Crystal record: Sr4MgO5 (I4/mmm)

This crystal was modelled from Sr4CaS5 (I4/mmm) by replacing Ca by Mg, then replacing S by O.

How was it computed?
HSE06: hybrid DFT (VASP), gave the structure
r2SCAN: meta-GGA DFT (VASP), relaxed for itself
MACE-MPA-0: machine-learned potential, relaxed for itself

Computing times, on virtual CPUs of a shared Intel Xeon server
Method | k-points | One run
HSE06 (VASP) | 4×4×4 | 8.2 min on 16 CPUs
r2SCAN (VASP) | 7×7×7 | 4.2 min on 1 CPU
OFR2 (VASP) | 7×7×7 | 2.7 min on 1 CPU
TPSS (VASP) | 7×7×7 | 5.7 min on 1 CPU
MACE-MPA-0 | n/a | under 1 s on 1 CPU
One run is the wall time to compute the 10-atom cell from scratch, at fixed geometry with those k-points, plus any analysis of its bands, orbitals and charges, which differs between methods. Semilocal runs correct the energies, forces and stresses of HSE06 (VASP) for a coarse k-mesh, and a single run's time leaves them out.

A machine-learned potential finds that this structure, once disturbed, distorts and gains at least 41 meV per atom. The HSE06 k-mesh is coarse, which can put its gap about 0.05 eV off.

Where are the atoms?
The crystal is tetragonal (I4/mmm). Its primitive cell in JSON:
{"lattice_angstrom": [[0.0, -3.5832, 0.0], [-3.5832, 0.0, 0.0], [1.7916, -1.7916, -12.4249]], "species": ["O", "O", "O", "O", "O", "Mg", "Sr", "Sr", "Sr", "Sr"], "fractional": [[0.5, 0.5, 0.0], [0.0861, 0.9139, 0.8279], [0.9139, 0.0861, 0.1721], [0.3005, 0.6995, 0.3989], [0.6995, 0.3005, 0.6011], [0.0, 0.0, 0.0], [0.1974, 0.8026, 0.6052], [0.8026, 0.1974, 0.3948], [0.4077, 0.5923, 0.1845], [0.5923, 0.4077, 0.8155]]}

What does the calculation predict?
Band gap (eV): HSE06 gives 4.63, r2SCAN gives 3.62
Formation energy (eV/atom): HSE06 gives −2.657, r2SCAN gives −2.861, MACE-MPA-0 gives −2.723
Volume per atom (Å³): HSE06 gives 15.95, r2SCAN gives 16.00, MACE-MPA-0 gives 16.35
Bulk modulus (GPa): MACE-MPA-0 gives 85

In HSE06 the gap is direct; the valence edge is mainly O p; the conduction edge is mainly O s, Mg s and Sr s.

What is known of its stability?
At 0 K, MACE-MPA-0 finds it unstable, with imaginary vibration at the zone centre (down to 232i cm⁻¹).